Relaxed structures: SiO2

Films of SiO2 with (001) faces were cut to different thicknesses. Each has the bulk's composition, and bare surfaces. The in-plane lattice was held at the bulk's, and all atoms relaxed.

The (001) surface of SiO2 (P41212), 5.3 Å film, relaxed in PBE (GPAW):
9
Lattice="5.0743 0 0 0 5.0743 0 0 0 17.6456" pbc="T T F"
O 1.857 3.754 6.586
Si 3.147 3.454 7.36
O 3.806 1.979 7.584
O 3.997 4.481 8.29
Si 4.128 0.947 8.823
O 0.593 1.077 9.356
O 3.096 1.268 10.062
Si 1.62 1.927 10.285
O 1.32 3.217 11.059
